Relaxed structures: Y2Pd6B

Films of Y2Pd6B were cut with (0001) or (10-11) faces. Each has the bulk's composition, and bare surfaces. Indices refer to the conventional cell of the ordered crystal (R-3m). On the cubic axes of the simpler crystal in which Y and Pd aren't told apart, (0001) is of the type {111} and (10-11) is of the type {111}. The in-plane lattice was held at the bulk's, and all atoms relaxed.

Y2Pd6B (R-3m), relaxed in LDA (our DFT code):
{"group": "R-3m", "cell": {"a": 5.897, "c": 13.749}, "sites": [["B", "3a", 0, 0, 0], ["Pd", "18h", 0.0135, 0.5067, 0.2496], ["Y", "6c", 0, 0, 0.2467]]}

The (0001) surface of Y2Pd6B (R-3m), 9.3 Å film, relaxed in LDA (our DFT code):
18
Lattice="5.897 0 0 -2.9485 5.107 0 0 0 20.0323" pbc="T T F"
Y 0 0 6.461
Pd -1.418 2.586 6.556
Pd 1.418 2.586 6.556
Pd 0 5.042 6.556
B 2.949 1.702 7.643
Y 0 3.405 8.825
Pd 1.425 0.823 8.872
Pd 4.472 0.823 8.872
Pd 2.949 3.462 8.872
Pd 0 1.645 11.16
Y 2.949 1.702 11.207
Pd -1.524 4.284 11.16
Pd 1.524 4.284 11.16
B 0 3.405 12.39
Pd 2.949 0.065 13.477
Pd 1.531 2.521 13.477
Pd 4.366 2.521 13.477
Y 0 0 13.572

The (10-11) surface of Y2Pd6B (R-3m), 9.7 Å film, relaxed in r2SCAN (our DFT code):
18
Lattice="5.8076 0.0092 0 -2.7074 5.1379 0 0 0 20.3655" pbc="T T F"
Y 5.627 0.118 6.5
Pd 1.395 2.667 6.516
Pd 2.729 0.157 6.555
Pd 4.237 2.662 6.555
B -0.052 3.539 7.718
Y 2.766 1.841 8.889
Pd -0.137 1.792 9.012
Pd -1.51 4.417 9.016
Pd 1.452 4.43 9.012
Pd 4.234 0.957 11.349
Pd 1.272 0.944 11.353
Pd 2.861 3.581 11.353
Y -0.042 3.532 11.476
B 2.776 1.835 12.647
Pd 2.703 0.079 13.811
Pd 1.329 2.706 13.85
Pd 4.294 2.721 13.811
Y 5.612 0.127 13.865

The (10-11) surface of Y2Pd6B (R-3m), 9.7 Å film, relaxed in PBEsol (Quantum ESPRESSO):
18
Lattice="5.7714 -0.0022 0 -2.7005 5.1006 0 0 0 20.3655" pbc="T T F"
Y 5.591 0.106 6.532
Pd 1.386 2.639 6.549
Pd 2.711 0.159 6.584
Pd 4.198 2.628 6.584
B -0.061 3.511 7.741
Y 2.745 1.821 8.909
Pd -0.139 1.773 9.021
Pd -1.514 4.386 9.027
Pd 1.438 4.393 9.021
Pd 1.258 0.931 11.344
Pd 4.211 0.938 11.338
Pd 2.836 3.551 11.344
Y -0.048 3.503 11.457
B 2.758 1.813 12.625
Pd 2.687 0.064 13.782
Y 5.577 0.115 13.834
Pd 1.311 2.684 13.817
Pd 4.27 2.693 13.782

The (10-11) surface of Y2Pd6B (R-3m), 9.7 Å film, relaxed in LDA (our DFT code):
18
Lattice="5.7094 0.0032 0 -2.6668 5.0483 0 0 0 20.3655" pbc="T T F"
Y 5.534 0.109 6.554
Pd 2.684 0.164 6.628
Pd 1.377 2.612 6.592
Pd 4.153 2.602 6.628
B -0.056 3.476 7.767
Y 2.716 1.806 8.93
Pd -0.137 1.75 9.032
Pd -1.496 4.343 9.038
Pd 1.431 4.354 9.032
Pd 1.241 0.92 11.333
Pd 4.168 0.931 11.327
Pd 2.81 3.524 11.333
Y -0.043 3.468 11.435
B 2.729 1.799 12.599
Pd 2.655 0.062 13.737
Pd 4.229 2.675 13.737
Y 5.515 0.12 13.812
Pd 1.295 2.662 13.773
